Relaxed structures: BaYF5

Biaxial strain was applied to BaYF5 in the (001) plane. Positive strain is tensile. Indices refer to the conventional cell of the ordered crystal (P4/mmm). The atoms and the rest of the lattice relaxed, so that the only stress is the imposed one.

BaYF5 (P4/mmm), relaxed in r2SCAN+D3(BJ) (our DFT code):
{"group": "P4/mmm", "cell": {"a": 3.85, "c": 6.599}, "sites": [["Ba", "1a", 0, 0, 0], ["F", "1c", 0.5, 0.5, 0], ["F", "4i", 0, 0.5, 0.3126], ["Y", "1d", 0.5, 0.5, 0.5]]}

BaYF5 (P4/mmm), relaxed in BLYP (SIESTA):
{"group": "P4/mmm", "cell": {"a": 3.944, "c": 6.849}, "sites": [["Ba", "1a", 0, 0, 0], ["F", "1c", 0.5, 0.5, 0], ["F", "4i", 0, 0.5, 0.3156], ["Y", "1d", 0.5, 0.5, 0.5]]}

BaYF5 (P4/mmm), -0.75% biaxial strain in the (001) plane, relaxed in r2SCAN (our DFT code):
{"group": "P4/mmm", "cell": {"a": 3.83, "c": 6.672}, "sites": [["Ba", "1a", 0, 0, 0], ["F", "1c", 0.5, 0.5, 0], ["F", "4i", 0, 0.5, 0.3134], ["Y", "1d", 0.5, 0.5, 0.5]]}

BaYF5 (P4/mmm), -0.75% biaxial strain in the (001) plane, relaxed in PBEsol (our DFT code):
{"group": "P4/mmm", "cell": {"a": 3.805, "c": 6.635}, "sites": [["Ba", "1a", 0, 0, 0], ["F", "1c", 0.5, 0.5, 0], ["F", "4i", 0, 0.5, 0.3128], ["Y", "1d", 0.5, 0.5, 0.5]]}

BaYF5 (P4/mmm), -0.75% biaxial strain in the (001) plane, relaxed in r2SCAN+D3(BJ) (our DFT code):
{"group": "P4/mmm", "cell": {"a": 3.821, "c": 6.644}, "sites": [["Ba", "1a", 0, 0, 0], ["F", "1c", 0.5, 0.5, 0], ["F", "4i", 0, 0.5, 0.3129], ["Y", "1d", 0.5, 0.5, 0.5]]}

BaYF5 (P4/mmm), -0.75% biaxial strain in the (001) plane, relaxed in BLYP (SIESTA):
{"group": "P4/mmm", "cell": {"a": 3.914, "c": 6.892}, "sites": [["Ba", "1a", 0, 0, 0], ["F", "1c", 0.5, 0.5, 0], ["F", "4i", 0, 0.5, 0.316], ["Y", "1d", 0.5, 0.5, 0.5]]}

BaYF5 (P4/mmm), -1.5% biaxial strain in the (001) plane, relaxed in r2SCAN (our DFT code):
{"group": "P4/mmm", "cell": {"a": 3.801, "c": 6.716}, "sites": [["Ba", "1a", 0, 0, 0], ["F", "1c", 0.5, 0.5, 0], ["F", "4i", 0, 0.5, 0.3135], ["Y", "1d", 0.5, 0.5, 0.5]]}

BaYF5 (P4/mmm), -1.5% biaxial strain in the (001) plane, relaxed in PBEsol (our DFT code):
{"group": "P4/mmm", "cell": {"a": 3.776, "c": 6.68}, "sites": [["Ba", "1a", 0, 0, 0], ["F", "1c", 0.5, 0.5, 0], ["F", "4i", 0, 0.5, 0.313], ["Y", "1d", 0.5, 0.5, 0.5]]}

BaYF5 (P4/mmm), -1.5% biaxial strain in the (001) plane, relaxed in r2SCAN+D3(BJ) (our DFT code):
{"group": "P4/mmm", "cell": {"a": 3.792, "c": 6.688}, "sites": [["Ba", "1a", 0, 0, 0], ["F", "1c", 0.5, 0.5, 0], ["F", "4i", 0, 0.5, 0.313], ["Y", "1d", 0.5, 0.5, 0.5]]}

BaYF5 (P4/mmm), -1.5% biaxial strain in the (001) plane, relaxed in BLYP (SIESTA):
{"group": "P4/mmm", "cell": {"a": 3.884, "c": 6.934}, "sites": [["Ba", "1a", 0, 0, 0], ["F", "1c", 0.5, 0.5, 0], ["F", "4i", 0, 0.5, 0.3161], ["Y", "1d", 0.5, 0.5, 0.5]]}

BaYF5 (P4/mmm), -2.25% biaxial strain in the (001) plane, relaxed in r2SCAN (our DFT code):
{"group": "P4/mmm", "cell": {"a": 3.772, "c": 6.759}, "sites": [["Ba", "1a", 0, 0, 0], ["F", "1c", 0.5, 0.5, 0], ["F", "4i", 0, 0.5, 0.3136], ["Y", "1d", 0.5, 0.5, 0.5]]}

BaYF5 (P4/mmm), -2.25% biaxial strain in the (001) plane, relaxed in PBEsol (our DFT code):
{"group": "P4/mmm", "cell": {"a": 3.747, "c": 6.723}, "sites": [["Ba", "1a", 0, 0, 0], ["F", "1c", 0.5, 0.5, 0], ["F", "4i", 0, 0.5, 0.3131], ["Y", "1d", 0.5, 0.5, 0.5]]}

BaYF5 (P4/mmm), -2.25% biaxial strain in the (001) plane, relaxed in r2SCAN+D3(BJ) (our DFT code):
{"group": "P4/mmm", "cell": {"a": 3.763, "c": 6.73}, "sites": [["Ba", "1a", 0, 0, 0], ["F", "1c", 0.5, 0.5, 0], ["F", "4i", 0, 0.5, 0.3131], ["Y", "1d", 0.5, 0.5, 0.5]]}

BaYF5 (P4/mmm), -2.25% biaxial strain in the (001) plane, relaxed in BLYP (SIESTA):
{"group": "P4/mmm", "cell": {"a": 3.855, "c": 6.974}, "sites": [["Ba", "1a", 0, 0, 0], ["F", "1c", 0.5, 0.5, 0], ["F", "4i", 0, 0.5, 0.3162], ["Y", "1d", 0.5, 0.5, 0.5]]}

BaYF5 (P4/mmm), -2.25% biaxial strain in the (001) plane, other dimensions held, relaxed in r2SCAN (our DFT code):
{"group": "P4/mmm", "cell": {"a": 3.772, "c": 6.627}, "sites": [["Ba", "1a", 0, 0, 0], ["F", "1c", 0.5, 0.5, 0], ["F", "4i", 0, 0.5, 0.3119], ["Y", "1d", 0.5, 0.5, 0.5]]}

BaYF5 (P4/mmm), -2.25% biaxial strain in the (001) plane, other dimensions held, relaxed in PBEsol (our DFT code):
{"group": "P4/mmm", "cell": {"a": 3.747, "c": 6.59}, "sites": [["Ba", "1a", 0, 0, 0], ["F", "1c", 0.5, 0.5, 0], ["F", "4i", 0, 0.5, 0.3113], ["Y", "1d", 0.5, 0.5, 0.5]]}

BaYF5 (P4/mmm), -2.25% biaxial strain in the (001) plane, other dimensions held, relaxed in r2SCAN+D3(BJ) (our DFT code):
{"group": "P4/mmm", "cell": {"a": 3.763, "c": 6.599}, "sites": [["Ba", "1a", 0, 0, 0], ["F", "1c", 0.5, 0.5, 0], ["F", "4i", 0, 0.5, 0.3114], ["Y", "1d", 0.5, 0.5, 0.5]]}

BaYF5 (P4/mmm), -2.25% biaxial strain in the (001) plane, other dimensions held, relaxed in BLYP (SIESTA):
{"group": "P4/mmm", "cell": {"a": 3.855, "c": 6.85}, "sites": [["Ba", "1a", 0, 0, 0], ["F", "1c", 0.5, 0.5, 0], ["F", "4i", 0, 0.5, 0.3147], ["Y", "1d", 0.5, 0.5, 0.5]]}
